Relaxed structures from a DFT study of interstitial W in PbTiO3 (P4mm)

They can include metastable forms and reference structures, such as a clean host or a free molecule. Learned potentials proposed many of the starting structures, and made any amorphous part.

A periodic cell (O36Pb12Ti12W, charge +4, net moment 2 μB), relaxed in HSE06:
61
Lattice="7.6846 -3.8423 4.4826 3.8423 7.6846 -4.4826 -3.8423 7.6846 4.4826" pbc="T T T"
O 3.82 5.571 -2.635
Ti 5.811 5.805 -2.378
Ti 1.913 9.499 -2.203
O 1.874 1.746 -0.785
O 1.795 5.743 -0.584
O 5.797 5.653 -0.646
O 1.935 9.485 -0.459
Pb 0.034 7.471 -0.022
Pb 3.823 11.557 0.032
Pb 11.396 3.82 0.115
Pb 3.915 7.459 0.115
Pb -0.063 3.74 0.211
Pb 7.553 3.837 0.167
Pb 7.66 7.532 0.166
Pb 3.755 3.799 0.602
O -0.113 9.577 1.435
O 1.812 11.553 1.45
O 1.858 -0.038 1.716
O 5.691 -0.009 1.662
O 7.612 1.856 1.713
O 9.587 3.77 1.736
O -0.041 5.697 1.705
O 1.862 7.598 1.695
O 3.816 9.547 1.726
O -0.047 1.834 1.776
O 3.773 1.868 1.842
O 5.736 7.571 1.782
Ti 1.976 9.469 1.815
O 1.847 3.765 1.911
O 5.68 3.772 1.855
O 3.793 5.706 1.852
O 7.642 5.657 1.867
Ti 5.709 9.588 2.098
Ti 9.516 1.901 2.178
Ti 1.827 5.738 2.241
Ti 1.828 1.815 2.309
Ti 5.737 1.803 2.286
Ti 5.728 5.722 2.333
Ti 0.131 11.303 2.368
O 1.474 9.909 3.456
O 5.743 -1.997 3.823
O -2.024 5.78 3.792
O 5.811 9.549 3.84
Pb 7.687 7.852 3.921
O 5.787 1.736 4.01
O 1.843 1.767 4.032
O 1.827 5.803 3.961
O 5.659 5.818 4.066
Pb 3.697 3.689 4.532
Pb 3.714 7.696 4.526
Pb -0.03 7.708 4.592
O 5.68 3.776 6.036
O 1.905 3.797 6.128
O -0.027 5.71 6.126
O 3.794 5.778 6.068
O 3.791 1.807 6.153
O 5.706 -0.11 6.296
O 5.813 7.627 6.26
W 5.684 5.662 6.425
Ti 5.735 1.878 6.545
Ti 1.863 5.719 6.582

A periodic cell (O36Pb12Ti12W, charge +2, net moment 2 μB), relaxed in HSE06:
61
Lattice="7.6846 -3.8423 4.4826 3.8423 7.6846 -4.4826 -3.8423 7.6846 4.4826" pbc="T T T"
Pb 3.747 7.604 -4.361
O 3.816 5.699 -2.705
Ti 5.778 5.78 -2.295
O 1.815 1.806 -0.786
O 5.771 5.75 -0.575
O 1.88 9.555 -0.616
O 1.816 5.778 -0.517
Pb 0.101 7.549 0.039
Pb -0.041 3.764 0.148
Pb 7.634 7.566 0.098
Pb 3.743 11.483 0.118
Pb 7.595 3.813 0.186
Pb 3.828 7.57 0.185
Pb 3.827 3.804 0.44
O 1.876 -0.033 1.705
O 5.705 -0.04 1.716
O -0.023 1.853 1.697
O 7.595 1.913 1.734
O 9.567 3.793 1.685
O -0.03 5.694 1.682
O 1.919 7.584 1.719
O 3.791 9.544 1.695
O 3.784 1.868 1.775
O 1.879 3.763 1.765
O 5.7 3.811 1.839
O 3.823 5.68 1.836
O 7.619 5.703 1.777
O 5.71 7.584 1.784
O 0.003 9.43 1.77
O 1.863 11.494 1.78
Ti -0.114 11.404 2.008
Ti 9.603 5.67 2.143
Ti 5.668 9.588 2.091
Ti 1.848 1.841 2.238
Ti 5.734 1.833 2.239
Ti 9.521 1.896 2.227
Ti 1.848 5.719 2.206
Ti 1.912 9.503 2.21
Ti 5.717 5.707 2.323
Pb 7.706 7.787 3.699
O -2.023 5.698 3.752
O 5.778 9.558 3.828
O 5.744 -2.01 3.85
O 1.803 5.744 3.927
O 1.838 1.829 3.966
O 5.756 1.795 3.966
O 1.94 9.48 3.951
O 5.786 5.782 4.094
Pb 3.683 3.716 4.537
Pb -0.026 7.644 4.637
Pb 3.681 7.749 4.556
O 5.689 3.755 6.048
O 3.765 1.822 6.122
O 1.845 3.781 6.121
O 3.746 5.681 6.079
O 5.706 -0.083 6.161
O -0.048 5.72 6.165
O 5.599 7.678 6.234
W 5.685 5.681 6.43
Ti 5.752 1.9 6.49
Ti 1.875 5.702 6.605

A periodic cell (O36Pb12Ti12W, charge +1, net moment 1 μB), relaxed in HSE06:
61
Lattice="7.6846 -3.8423 4.4826 3.8423 7.6846 -4.4826 -3.8423 7.6846 4.4826" pbc="T T T"
O 3.85 5.53 -2.592
W 3.823 7.571 -2.527
Ti 5.777 5.704 -2.239
O 1.871 1.924 -0.696
O 1.834 5.629 -0.519
O 5.852 5.641 -0.504
O 1.838 9.7 -0.542
Pb 7.618 3.845 0.116
Pb 0.03 3.858 0.09
Pb 0.018 7.678 0.126
Pb 7.691 7.684 0.11
Pb 0.009 11.519 0.091
Pb 3.831 11.533 0.133
Pb 3.843 3.867 0.171
Pb 3.825 7.663 0.427
O 5.742 0.018 1.621
O 3.842 1.938 1.734
O 7.672 1.889 1.666
O 5.786 3.843 1.733
O 0.002 5.736 1.698
O 7.698 5.775 1.694
O 5.802 7.681 1.741
O 0.007 9.638 1.696
O 1.985 11.501 1.699
O 0.008 1.933 1.849
O 1.914 3.852 1.765
O 3.841 5.744 1.807
O 1.876 7.688 1.784
O 3.848 9.599 1.776
O 1.923 0.018 1.874
O 9.559 3.858 1.909
Ti 5.799 1.916 2.145
Ti 5.776 9.62 2.096
Ti 9.594 1.865 2.229
Ti 5.806 5.744 2.182
Ti 1.883 5.768 2.206
Ti 9.559 5.848 2.226
Ti 1.896 9.652 2.184
Ti 1.988 2.019 2.255
O 5.806 -1.958 3.767
O -1.987 5.825 3.806
O 5.882 9.695 3.824
O 5.845 1.859 3.873
O 1.832 5.796 3.928
O 5.864 5.767 3.905
O 1.872 9.681 3.916
O 1.971 1.963 3.969
Pb 3.867 3.866 4.548
Pb 0.029 7.721 4.584
Pb 3.849 7.708 4.58
O 3.825 5.782 6.04
O 3.865 1.917 6.067
O 5.798 3.844 6.08
O 1.895 3.852 6.074
O -0.016 5.782 6.131
O 5.708 7.662 6.104
O 5.749 0.003 6.164
Ti 1.877 5.795 6.517
Ti 5.784 5.808 6.534
Ti 5.785 1.913 6.562
Pb 3.84 3.89 8.131

A periodic cell (O36Pb12Ti12W, charge +3, net moment 3 μB), relaxed in HSE06:
61
Lattice="7.6846 -3.8423 4.4826 3.8423 7.6846 -4.4826 -3.8423 7.6846 4.4826" pbc="T T T"
O 3.994 5.692 -2.956
Ti 5.823 5.632 -2.283
W 3.674 7.515 -2.241
O 2.366 6.241 -1.143
O 1.839 1.845 -0.689
O 1.781 9.635 -0.588
O 5.738 5.575 -0.546
Pb 0.105 11.445 0.024
Pb 3.824 3.893 0.143
Pb 7.534 3.913 0.067
Pb 0.088 7.674 0.093
Pb 7.606 7.74 0.167
Pb 3.866 11.459 0.187
Pb 3.88 7.723 0.53
O 9.544 3.999 1.493
O 5.743 0.002 1.628
O 0.046 5.76 1.646
Ti 9.485 1.816 1.717
O 3.787 1.877 1.749
O 7.64 1.906 1.685
O 5.704 3.823 1.737
O 7.608 5.785 1.708
O 0.006 9.57 1.693
O 1.944 11.453 1.703
O 1.874 3.838 1.788
O 3.797 5.755 1.812
O 1.926 7.665 1.809
O 1.806 -0.023 1.944
O -0.013 1.806 1.898
O 5.747 7.688 1.888
O 3.856 9.606 1.899
Ti 5.72 1.901 2.152
Ti 9.483 5.832 2.158
Ti 1.865 9.6 2.247
Ti 1.965 1.998 2.286
Ti 1.869 5.721 2.284
Ti 5.752 5.706 2.255
Ti 5.765 9.602 2.32
O 5.906 -1.823 3.83
O -1.818 5.747 3.837
O 5.757 1.827 3.881
O 1.995 1.991 4.01
O 1.839 5.737 4.014
O 5.804 5.679 3.974
O 1.791 9.653 3.967
O 5.808 9.64 4.084
Pb 7.6 -0.011 4.547
Pb 3.858 3.784 4.611
Pb 3.725 7.572 4.552
Pb -0.054 7.699 4.61
O 5.795 -0.013 6.116
O 3.832 5.734 6.125
O 5.749 7.657 6.141
O 5.734 3.808 6.183
O -0.01 5.746 6.229
O 3.835 1.892 6.291
O 1.949 3.818 6.329
Ti 5.8 5.757 6.536
Ti 5.831 1.902 6.607
Ti 1.896 5.803 6.587
Pb 3.881 3.957 8.271

A periodic cell (O36Pb12Ti12W, charge +6), relaxed in DD-RSH-CAM:
61
Lattice="7.6846 -3.8423 4.4826 3.8423 7.6846 -4.4826 -3.8423 7.6846 4.4826" pbc="T T T"
O 3.819 5.505 -2.456
Ti 5.81 5.829 -2.379
Ti 1.919 9.477 -2.141
O 5.855 5.656 -0.664
O 1.754 5.757 -0.513
O 1.937 9.466 -0.391
Pb 0.036 7.43 -0.04
Pb 11.325 3.848 0.106
Pb 3.992 7.393 0.092
Pb -0.063 3.726 0.216
Pb 7.552 3.842 0.2
Pb 7.682 7.512 0.176
Pb 3.756 3.792 0.634
O -0.162 9.679 1.441
O 1.722 11.559 1.401
O 5.68 -0.016 1.644
O 1.848 -0.036 1.734
O -0.049 5.7 1.716
O 1.862 7.613 1.732
Ti 2.039 9.429 1.689
O 3.825 9.577 1.722
O -0.061 1.841 1.819
O 7.636 1.809 1.763
O 3.771 1.879 1.832
O 9.606 3.753 1.804
O 3.806 5.693 1.831
O 5.756 7.566 1.8
O 1.864 3.763 1.888
O 5.685 3.761 1.862
O 7.653 5.641 1.928
Ti 5.727 9.612 2.068
Ti 1.825 5.734 2.222
Ti 1.82 1.807 2.308
Ti 5.743 1.786 2.295
Ti 9.507 1.888 2.258
Ti 5.732 5.714 2.357
Ti 0.207 11.282 2.384
O 1.404 10.038 3.308
O -1.986 9.425 3.611
O 5.724 -2.027 3.785
O -2.033 5.782 3.782
Pb 7.637 7.866 3.844
O 5.83 9.577 3.795
O 1.834 5.79 3.933
O 5.788 1.732 4.011
O 1.877 1.795 4.026
O 5.619 5.843 4.084
Pb 3.658 3.611 4.454
Pb 0.008 3.906 4.474
Pb 3.672 7.727 4.478
Pb -0.053 7.719 4.579
O 3.813 1.829 6.148
O 1.938 3.823 6.088
O 5.705 3.828 6.051
O -0.046 5.695 6.099
O 3.823 5.852 6.077
O 5.693 -0.122 6.352
W 5.617 5.626 6.361
O 5.934 7.606 6.389
Ti 5.742 1.827 6.557
Ti 1.812 5.72 6.558

A periodic cell (O36Pb12Ti12W, charge +5, net moment 1 μB), relaxed in DD-RSH-CAM:
61
Lattice="7.6846 -3.8423 4.4826 3.8423 7.6846 -4.4826 -3.8423 7.6846 4.4826" pbc="T T T"
O 3.804 5.554 -2.66
Ti 5.787 5.805 -2.416
Ti 1.904 9.488 -2.172
O 5.749 5.585 -0.707
O 1.81 5.762 -0.559
O 1.912 9.48 -0.436
Pb 0.08 7.468 -0.031
Pb 11.354 3.838 0.132
Pb 3.949 7.427 0.112
Pb -0.053 3.729 0.214
Pb 7.54 3.831 0.195
Pb 7.663 7.517 0.181
Pb 3.755 3.792 0.664
O 1.796 11.556 1.423
O -0.169 9.61 1.508
O 1.852 -0.029 1.725
O 5.695 -0.01 1.655
O 7.633 1.827 1.747
O -0.043 5.708 1.7
O 1.872 7.611 1.688
O 3.831 9.563 1.693
O -0.058 1.846 1.808
O 9.589 3.765 1.778
O 5.741 7.565 1.787
Ti 2.018 9.475 1.768
O 3.776 1.87 1.864
O 1.861 3.767 1.907
O 5.687 3.766 1.885
O 3.802 5.693 1.853
O 7.638 5.654 1.891
Ti 5.719 9.597 2.066
Ti 9.539 1.884 2.213
Ti 1.827 5.754 2.229
Ti 1.82 1.803 2.315
Ti 5.753 1.793 2.307
Ti 5.739 5.727 2.365
Ti 0.205 11.27 2.456
O 1.542 9.929 3.414
O -2.019 9.414 3.631
O 5.726 -2.005 3.789
O -2.031 5.769 3.753
O 5.81 9.567 3.794
O 1.826 5.822 3.938
Pb 7.679 7.913 3.949
O 5.79 1.725 4.022
O 1.868 1.784 4.031
O 5.639 5.829 4.088
Pb 3.653 3.636 4.476
Pb -0.016 3.887 4.496
Pb 3.686 7.742 4.499
Pb -0.036 7.724 4.598
O 5.68 3.819 6.043
O 3.805 1.819 6.133
O 1.928 3.817 6.096
O -0.04 5.718 6.105
O 3.813 5.82 6.062
O 5.697 -0.113 6.304
W 5.624 5.632 6.377
O 5.865 7.587 6.353
Ti 5.742 1.834 6.521
Ti 1.816 5.723 6.565

A periodic cell (O36Pb12Ti12W, charge +3, net moment 1 μB), relaxed in DD-RSH-CAM:
61
Lattice="7.6846 -3.8423 4.4826 3.8423 7.6846 -4.4826 -3.8423 7.6846 4.4826" pbc="T T T"
Pb 3.732 7.644 -4.354
O 3.788 5.628 -2.671
Ti 5.773 5.778 -2.269
O 1.796 1.783 -0.765
O 5.78 5.732 -0.56
O 1.81 5.766 -0.601
O 1.9 9.536 -0.601
Pb 0.095 7.585 0.044
Pb 7.647 7.576 0.101
Pb 3.749 11.509 0.11
Pb -0.042 3.765 0.176
Pb 7.551 3.837 0.18
Pb 3.856 7.534 0.171
Pb 3.819 3.786 0.484
O 5.691 -0.037 1.725
O -0.026 1.849 1.722
O 7.586 1.908 1.735
O 9.564 3.791 1.683
O -0.013 5.691 1.673
O 1.927 7.571 1.694
O 0.026 9.448 1.736
O 3.799 9.542 1.672
O 1.856 -0.055 1.765
O 3.778 1.856 1.81
O 1.877 3.759 1.8
O 5.695 3.786 1.842
O 3.811 5.669 1.834
O 7.625 5.694 1.805
O 5.726 7.585 1.798
O 1.807 11.46 1.812
Ti -0.138 11.367 1.968
Ti 1.97 9.455 2.141
Ti 5.676 9.613 2.058
Ti 9.463 1.953 2.175
Ti 1.852 5.709 2.216
Ti 9.603 5.685 2.174
Ti 1.841 1.831 2.273
Ti 5.716 1.83 2.271
Ti 5.727 5.711 2.321
Pb 7.702 7.892 3.613
O -2.015 5.71 3.717
O 5.765 -2.027 3.833
O 5.798 9.581 3.785
O 1.8 5.755 3.929
O 1.942 9.458 3.856
O 1.834 1.826 3.988
O 5.757 1.782 3.987
O 5.767 5.773 4.061
Pb 3.71 3.768 4.554
Pb 3.678 7.737 4.566
Pb -0.025 7.634 4.67
O 5.706 3.77 6.043
O 3.778 1.799 6.145
O 1.856 3.792 6.109
O 3.749 5.703 6.076
O 5.699 -0.089 6.192
O -0.069 5.701 6.182
O 5.628 7.71 6.218
Ti 5.782 1.93 6.469
W 5.694 5.694 6.48
Ti 1.884 5.704 6.603

A periodic cell (O36Pb12Ti12W, charge +2), relaxed in DD-RSH-CAM:
61
Lattice="7.6846 -3.8423 4.4826 3.8423 7.6846 -4.4826 -3.8423 7.6846 4.4826" pbc="T T T"
Pb 3.758 7.595 -4.359
O 3.786 5.637 -2.604
Ti 5.764 5.769 -2.237
O 1.819 1.781 -0.779
O 1.877 9.593 -0.678
O 1.788 5.804 -0.559
O 5.768 5.748 -0.532
Pb -0.048 3.776 0.143
Pb 0.075 7.557 0.084
Pb 7.629 7.585 0.122
Pb 3.747 11.485 0.139
Pb 7.586 3.842 0.166
Pb 3.843 7.575 0.179
Pb 3.818 3.813 0.451
O 5.704 -0.043 1.723
O -0.02 1.837 1.673
O 7.597 1.928 1.729
O 9.579 3.783 1.665
O -0.021 5.711 1.675
O 7.644 5.665 1.685
O 1.936 7.586 1.739
O 5.674 7.604 1.689
O 3.786 9.552 1.694
O 1.85 -0.064 1.755
O 3.773 1.859 1.799
O 1.862 3.772 1.804
O 0.055 9.446 1.817
O 5.709 3.82 1.855
O 3.821 5.696 1.88
Ti -0.14 11.374 1.928
O 1.806 11.462 1.885
Ti 9.604 5.696 2.097
Ti 5.702 9.583 2.067
Ti 1.832 1.844 2.241
Ti 5.723 1.844 2.23
Ti 9.472 1.948 2.21
Ti 1.843 5.715 2.228
Ti 1.96 9.461 2.224
Ti 5.723 5.722 2.297
O -2.02 5.698 3.725
Pb 7.685 7.709 3.71
O 5.783 -2.051 3.828
O 5.805 9.553 3.784
O 5.784 1.818 3.94
O 1.767 5.758 3.94
O 1.954 9.446 3.943
O 1.79 1.848 3.952
O 5.807 5.803 4.062
Pb 3.719 3.734 4.549
Pb 3.69 7.717 4.601
Pb -0.042 7.619 4.678
O 3.769 1.878 6.041
O 5.71 3.755 6.029
O 5.76 -0.077 6.077
O 1.836 3.783 6.106
O 3.752 5.685 6.067
O -0.07 5.704 6.205
O 5.617 7.726 6.306
Ti 5.738 1.896 6.489
W 5.701 5.686 6.463
Ti 1.889 5.685 6.599

A periodic cell (O36Pb12Ti12W, charge +1, net moment 3 μB), relaxed in DD-RSH-CAM:
61
Lattice="7.6846 -3.8423 4.4826 3.8423 7.6846 -4.4826 -3.8423 7.6846 4.4826" pbc="T T T"
O 3.837 5.619 -2.582
W 3.838 7.675 -2.483
Ti 5.8 5.718 -2.25
O 1.846 1.885 -0.694
O 1.804 5.645 -0.538
O 5.879 5.648 -0.539
O 1.813 9.701 -0.519
Pb 7.652 3.849 0.137
Pb 0.027 3.853 0.134
Pb 0.015 7.678 0.141
Pb 7.698 7.665 0.132
Pb 0.014 11.536 0.111
Pb 3.823 11.522 0.124
Pb 3.85 3.848 0.179
Pb 3.825 7.651 0.378
O 5.739 0.007 1.64
O 3.866 1.95 1.703
O 7.657 1.877 1.669
O 5.787 3.846 1.729
O 1.955 3.86 1.742
O 0.006 5.748 1.716
O 3.855 5.779 1.73
O 7.681 5.793 1.696
O 1.926 7.68 1.706
O 5.758 7.682 1.68
O -0.001 9.617 1.699
O 3.841 9.579 1.677
O 1.955 11.511 1.684
O 2.053 0.004 1.89
O 0.011 2.047 1.91
O 9.466 3.843 1.91
Ti 1.893 9.642 2.142
Ti 5.77 9.61 2.06
Ti 5.777 1.917 2.161
Ti 9.554 1.876 2.232
Ti 1.896 5.74 2.185
Ti 5.814 5.742 2.171
Ti 1.972 1.959 2.273
Ti 9.569 5.804 2.252
O 5.821 -1.984 3.766
O -1.996 5.823 3.815
O 5.853 9.69 3.777
O 5.807 1.885 3.876
O 1.897 5.777 3.897
O 5.83 5.773 3.884
O 1.912 9.64 3.854
O 2.014 1.984 3.984
Pb 3.864 3.848 4.526
Pb -0.005 7.721 4.612
Pb 3.831 7.708 4.611
O 3.853 1.945 6.129
O 1.936 3.846 6.118
O 5.748 3.845 6.139
O 0.002 5.743 6.128
O 3.832 5.742 6.109
O 5.724 7.674 6.13
O 5.734 0.015 6.174
Ti 1.881 5.797 6.527
Ti 5.786 5.806 6.549
Ti 5.787 1.895 6.58
Pb 3.826 3.885 8.142

A periodic cell (O36Pb12Ti12W, net moment 2 μB), relaxed in DD-RSH-CAM:
61
Lattice="7.6846 -3.8423 4.4826 3.8423 7.6846 -4.4826 -3.8423 7.6846 4.4826" pbc="T T T"
O 3.844 5.616 -2.567
W 3.832 7.669 -2.5
Ti 5.792 5.728 -2.222
O 1.871 1.912 -0.72
O 1.817 5.627 -0.526
O 5.868 5.648 -0.507
O 1.82 9.699 -0.501
Pb 0.033 3.842 0.148
Pb 0.019 7.684 0.138
Pb 7.708 7.663 0.132
Pb 0.019 11.538 0.124
Pb 3.819 11.535 0.129
Pb 3.836 3.838 0.205
Pb 7.658 3.848 0.158
Pb 3.823 7.659 0.374
O 5.732 0.009 1.619
O 7.664 1.867 1.669
O 3.859 1.951 1.724
O 5.8 3.84 1.737
O 0.004 5.729 1.692
O 7.688 5.785 1.699
O 5.781 7.687 1.716
O 0 9.64 1.684
O 3.84 9.604 1.727
O 1.954 11.524 1.7
O 1.94 3.848 1.756
O 3.85 5.75 1.784
O 1.886 7.683 1.758
O 2.045 0.001 1.893
O 0.006 2.037 1.917
O 9.462 3.84 1.925
Ti 5.778 9.623 2.052
Ti 5.781 1.909 2.151
Ti 9.571 1.88 2.241
Ti 1.893 5.747 2.192
Ti 5.811 5.752 2.172
Ti 1.896 9.647 2.157
Ti 1.953 1.946 2.292
Ti 9.577 5.791 2.268
O 5.81 -1.974 3.739
O -1.985 5.824 3.779
O 5.862 9.693 3.77
O 5.83 1.857 3.864
O 1.856 5.787 3.901
O 5.856 5.787 3.884
O 1.885 9.663 3.87
O 1.977 1.956 4.003
Pb 3.858 3.852 4.549
Pb -0.012 7.718 4.623
Pb 3.846 7.712 4.594
O 3.867 1.908 6.043
O 1.895 3.856 6.034
O 3.834 5.801 6.02
O 5.803 3.846 6.057
O -0.006 5.755 6.129
O 5.733 7.679 6.113
O 5.739 0.002 6.167
Ti 5.78 1.898 6.546
Ti 1.891 5.785 6.504
Ti 5.778 5.8 6.526
Pb 3.833 3.867 8.214

A periodic cell (O36Pb12Ti12W, charge +4, net moment 2 μB), relaxed in DD-RSH-CAM:
61
Lattice="7.6846 -3.8423 4.4826 3.8423 7.6846 -4.4826 -3.8423 7.6846 4.4826" pbc="T T T"
O 3.828 5.574 -2.624
Ti 5.812 5.815 -2.381
Ti 1.91 9.501 -2.196
O 5.799 5.651 -0.664
O 1.797 5.746 -0.584
O 1.928 9.493 -0.466
Pb 0.033 7.478 -0.003
Pb 3.824 11.561 0.043
Pb 11.383 3.825 0.133
Pb 3.92 7.459 0.126
Pb -0.066 3.742 0.22
Pb 7.555 3.834 0.185
Pb 7.66 7.532 0.182
Pb 3.752 3.793 0.64
O -0.115 9.604 1.458
O 1.82 11.571 1.46
O 1.862 -0.027 1.715
O 5.693 -0.008 1.672
O 7.617 1.852 1.735
O 9.589 3.772 1.745
O -0.039 5.689 1.702
O 1.857 7.595 1.689
O 3.818 9.546 1.701
O -0.047 1.836 1.788
O 3.779 1.87 1.844
O 5.731 7.565 1.784
Ti 1.982 9.464 1.797
O 1.85 3.765 1.901
O 5.681 3.772 1.86
O 7.64 5.65 1.87
O 3.792 5.697 1.854
Ti 5.706 9.587 2.084
Ti 9.522 1.898 2.195
Ti 1.822 5.737 2.236
Ti 1.831 1.815 2.31
Ti 5.741 1.801 2.295
Ti 5.729 5.722 2.339
Ti 0.162 11.299 2.393
O 1.506 9.904 3.432
O -1.981 9.431 3.659
O 5.748 -2.011 3.801
O -2.03 5.775 3.769
O 5.81 9.558 3.814
O 1.812 5.809 3.943
Pb 7.68 7.882 3.93
O 5.791 1.73 4.007
O 1.845 1.764 4.019
O 5.649 5.805 4.06
Pb 3.691 3.681 4.545
Pb 3.716 7.696 4.549
Pb -0.019 7.711 4.605
O 5.671 3.757 6.021
O 3.765 5.767 6.036
O 1.895 3.793 6.122
O -0.028 5.72 6.113
O 3.788 1.798 6.154
O 5.706 -0.113 6.289
O 5.834 7.632 6.275
W 5.67 5.661 6.417
Ti 5.734 1.881 6.532
Ti 1.859 5.714 6.573

A periodic cell (O36Pb12Ti12W, charge +2, net moment 2 μB), relaxed in DD-RSH-CAM:
61
Lattice="7.6846 -3.8423 4.4826 3.8423 7.6846 -4.4826 -3.8423 7.6846 4.4826" pbc="T T T"
Pb 3.764 7.575 -4.329
O 3.776 5.724 -2.621
Ti 5.739 5.754 -2.229
O 1.797 1.756 -0.702
O 1.861 9.595 -0.661
O 1.804 5.811 -0.55
O 5.764 5.743 -0.524
Pb -0.042 3.785 0.144
Pb 0.072 7.604 0.083
Pb 7.629 7.591 0.082
Pb 7.579 3.824 0.16
Pb 3.832 7.567 0.164
Pb 3.746 11.486 0.158
Pb 3.81 3.787 0.417
O 5.703 -0.045 1.725
O -0.026 1.85 1.7
O 7.595 1.929 1.731
O 9.545 3.804 1.671
O -0.024 5.705 1.678
O 7.625 5.695 1.722
O 1.964 7.571 1.719
O 5.698 7.598 1.728
O 3.799 9.547 1.684
O 1.872 -0.059 1.764
O 3.783 1.872 1.771
O 1.881 3.766 1.755
O 5.69 3.794 1.788
O 3.812 5.655 1.797
O 0.057 9.365 1.839
Ti -0.148 11.368 1.945
O 1.828 11.449 1.878
Ti 9.603 5.697 2.113
Ti 5.693 9.592 2.062
Ti 1.838 1.839 2.231
Ti 5.725 1.84 2.226
Ti 9.477 1.963 2.222
Ti 1.849 5.709 2.199
Ti 1.955 9.447 2.221
Ti 5.72 5.712 2.251
O -2.043 5.686 3.714
Pb 7.692 7.756 3.682
O 5.761 -2.02 3.845
O 5.816 9.549 3.782
O 5.763 1.822 3.942
O 1.816 1.856 3.945
O 1.808 5.746 3.915
O 1.963 9.442 3.94
O 5.791 5.778 3.997
Pb 3.722 3.762 4.56
Pb 3.71 7.711 4.61
Pb -0.026 7.613 4.682
O 5.707 3.768 6.041
O 5.728 -0.075 6.101
O 3.773 1.846 6.069
O 1.852 3.792 6.12
O 3.762 5.706 6.087
O -0.075 5.7 6.202
O 5.6 7.73 6.341
Ti 5.75 1.913 6.472
W 5.714 5.689 6.546
Ti 1.882 5.693 6.618

A periodic cell (O36Pb12Ti12W, charge +1, net moment 1 μB), relaxed in DD-RSH-CAM:
61
Lattice="7.6846 -3.8423 4.4826 3.8423 7.6846 -4.4826 -3.8423 7.6846 4.4826" pbc="T T T"
O 3.911 5.526 -2.591
W 3.796 7.545 -2.559
Ti 1.908 5.697 -2.161
Ti 5.826 5.659 -2.205
O 1.866 1.925 -0.713
O 5.869 5.619 -0.484
O 1.827 9.72 -0.539
O 1.846 5.628 -0.402
Pb 0.052 3.865 0.098
Pb 0.022 7.692 0.133
Pb 7.686 7.696 0.11
Pb -0.014 11.548 0.116
Pb 3.828 11.538 0.122
Pb 7.658 3.817 0.166
Pb 3.853 3.863 0.186
Pb 3.811 7.656 0.408
O 5.731 0.023 1.62
O 7.648 1.902 1.69
O 5.77 3.837 1.745
O -0.003 5.744 1.689
O 7.698 5.769 1.715
O 5.799 7.672 1.707
O 0.016 9.646 1.696
O 2.015 11.498 1.722
O 3.815 1.915 1.758
O 1.885 3.83 1.8
O 3.836 5.739 1.8
O 1.878 7.695 1.779
O 3.848 9.587 1.755
O 1.89 -0.02 1.882
O -0.013 1.883 1.874
O 9.572 3.894 1.878
Ti 5.77 9.617 2.05
Ti 5.803 1.912 2.162
Ti 5.792 5.749 2.173
Ti 1.875 5.783 2.178
Ti 9.523 5.901 2.238
Ti 1.9 9.645 2.187
Ti 1.996 2.027 2.271
O 5.812 -1.964 3.731
O -1.983 5.85 3.761
O 5.887 9.693 3.763
O 5.843 1.851 3.877
O 1.823 5.811 3.894
O 5.849 5.782 3.881
O 1.873 9.677 3.905
O 1.97 1.943 3.977
Pb 3.866 3.889 4.538
Pb 0.015 7.707 4.59
Pb 3.857 7.727 4.607
O 3.87 1.916 6.042
O 1.894 3.857 6.048
O 3.827 5.788 6.025
O 5.797 3.855 6.056
O -0.016 5.79 6.127
O 5.729 7.653 6.103
O 5.763 0.005 6.166
Ti 5.786 1.936 6.534
Ti 1.891 5.801 6.502
Ti 5.792 5.816 6.531
Pb 3.834 3.881 8.12

A periodic cell (O36Pb12Ti12W, charge +3, net moment 3 μB), relaxed in DD-RSH-CAM:
61
Lattice="7.6846 -3.8423 4.4826 3.8423 7.6846 -4.4826 -3.8423 7.6846 4.4826" pbc="T T T"
O 4.021 5.668 -2.925
Ti 5.837 5.625 -2.282
W 3.66 7.504 -2.238
O 2.346 6.214 -1.174
O 1.828 1.84 -0.722
O 5.754 5.564 -0.558
O 1.77 9.651 -0.605
Pb 0.124 11.456 0.046
Pb 7.543 3.926 0.088
Pb 0.093 7.68 0.102
Pb 3.833 3.898 0.153
Pb 7.595 7.752 0.175
Pb 3.875 11.447 0.198
Pb 3.87 7.713 0.545
O 9.518 4.029 1.528
O 5.733 0.001 1.63
Ti 9.475 1.807 1.701
O 3.785 1.883 1.744
O 7.628 1.898 1.668
O 5.712 3.829 1.736
O 0.048 5.754 1.658
O 7.602 5.805 1.715
O 0.01 9.572 1.695
O 1.961 11.447 1.711
O 1.877 3.839 1.8
O 3.803 5.757 1.817
O 1.926 7.666 1.812
O -0.012 1.81 1.905
O 5.743 7.693 1.894
O 3.862 9.595 1.905
O 1.808 -0.024 1.954
Ti 5.716 1.902 2.144
Ti 9.474 5.848 2.156
Ti 1.961 1.994 2.282
Ti 1.869 5.716 2.285
Ti 5.753 5.709 2.265
Ti 1.866 9.599 2.252
Ti 5.767 9.605 2.33
O 5.916 -1.832 3.811
O -1.829 5.75 3.822
O 5.765 1.826 3.859
O 1.999 1.992 3.993
O 1.844 5.739 4.002
O 5.807 5.675 3.971
O 1.787 9.647 3.96
O 5.818 9.649 4.086
Pb 7.591 -0.005 4.559
Pb 3.855 3.78 4.621
Pb 3.716 7.568 4.572
Pb -0.05 7.7 4.621
O 5.796 -0.004 6.104
O 3.826 5.73 6.119
O 5.741 7.649 6.123
O 5.743 3.803 6.169
O -0.005 5.744 6.215
O 3.833 1.89 6.288
O 1.944 3.814 6.326
Ti 5.798 5.755 6.52
Ti 5.831 1.906 6.606
Ti 1.897 5.801 6.581
Pb 3.884 3.971 8.279
